Monoclinic MgY2Zn2Cd2 from first principles

This crystal was modelled from MgY2Zn4 (C2/m) by replacing 50% of the Zn by Cd in an ordered pattern.

How was it computed?
The geometry is from r2SCAN (our DFT code, 500 eV cutoff) under symmetry constraints. Values from the hybrid HSE06 (our DFT code) and PBEsol (our DFT code) follow a separate relaxation.

Computing times, on virtual CPUs of a shared AMD EPYC server
Method | k-points | One run
r2SCAN (our DFT code) | 10×10×7 | 3.8 min on 1 CPU
PBEsol (our DFT code) | 10×10×7 | 3 min on 1 CPU
r2SCAN+D3(BJ)-ATM (our DFT code) | 10×10×7 | 87 s on 1 CPU
HSE06 (our DFT code) | 8×8×6 | 58 s on 8 CPUs
One run is the wall time to compute the 7-atom cell from scratch, at fixed geometry with those k-points, plus any analysis of its bands, orbitals and charges, which differs between methods.

HSE06 tends to make a metal's bands too wide and its moments too large, so a GGA is often nearer to measurement. The density of states is a broadened average over interpolated bands, and can be 20% or more from the value at the Fermi level itself.

Where are the atoms?
The crystal is monoclinic (C2/m). Its primitive cell in fractional coordinates:
a, b, c = 5.794, 5.794, 6.605 Å; α, β, γ = 106.92°, 106.92°, 47.22°
Mg 0 0 0
Zn 0.0938 0.0938 0.4302
Zn 0.9062 0.9062 0.5698
Cd 0.3462 0.3462 0.7485
Cd 0.6538 0.6538 0.2515
Y 0.3515 0.3515 0.2488
Y 0.6485 0.6485 0.7512

What does the calculation predict?
Property | Method and value
Formation energy (eV/atom) | r2SCAN gives −0.340, HSE06 gives −0.328, PBEsol gives −0.317
Volume per atom (Å³) | r2SCAN gives 22.05, HSE06 gives 22.49, PBEsol gives 21.39
Bulk modulus (GPa) | r2SCAN gives 64, HSE06 gives 59, PBEsol gives 66
Density of states within 0.4 eV of E_F (states/eV per atom) | r2SCAN gives 0.55, HSE06 gives 0.48, PBEsol gives 0.59
Shear modulus (GPa) | r2SCAN gives 28, HSE06 gives 27, PBEsol gives 29
Debye temperature from elasticity (K) | r2SCAN gives 257, HSE06 gives 253, PBEsol gives 261

It has no band gap in r2SCAN. It has none in HSE06 either. GAM in the program VASP disagrees on the formation energy, giving −0.123 eV/atom.

What is known of its stability?
At 0 K, PBEsol finds no imaginary vibration at the zone centre.